Relaxed structures: MnGa

In MnGa, every Ga atom was replaced by Al, Pd or Sn. Each began in the structure of MnGa, and the atoms and the lattice relaxed within its symmetry.

MnGa (P4/mmm), spin-polarized, relaxed in LDA (SIESTA):
{"group": "P4/mmm", "cell": {"a": 2.661, "c": 3.477}, "sites": [["Ga", "1a", 0, 0, 0], ["Mn", "1d", 0.5, 0.5, 0.5]]}

MnSn (P4/mmm), spin-polarized, unstable to distortion according to a learned potential, relaxed in PBE (VASP):
{"group": "P4/mmm", "cell": {"a": 3.074, "c": 3.96}, "sites": [["Mn", "1d", 0.5, 0.5, 0.5], ["Sn", "1a", 0, 0, 0]]}

MnAl (P4/mmm), held on the lattice of MnGa, spin-polarized, relaxed in PBE (VASP):
{"group": "P4/mmm", "cell": {"a": 2.709, "c": 3.67}, "sites": [["Al", "1a", 0, 0, 0], ["Mn", "1d", 0.5, 0.5, 0.5]]}

MnAl (P4/mmm), held on the lattice of MnGa, spin-polarized, relaxed in LDA (SIESTA):
{"group": "P4/mmm", "cell": {"a": 2.661, "c": 3.477}, "sites": [["Al", "1a", 0, 0, 0], ["Mn", "1d", 0.5, 0.5, 0.5]]}
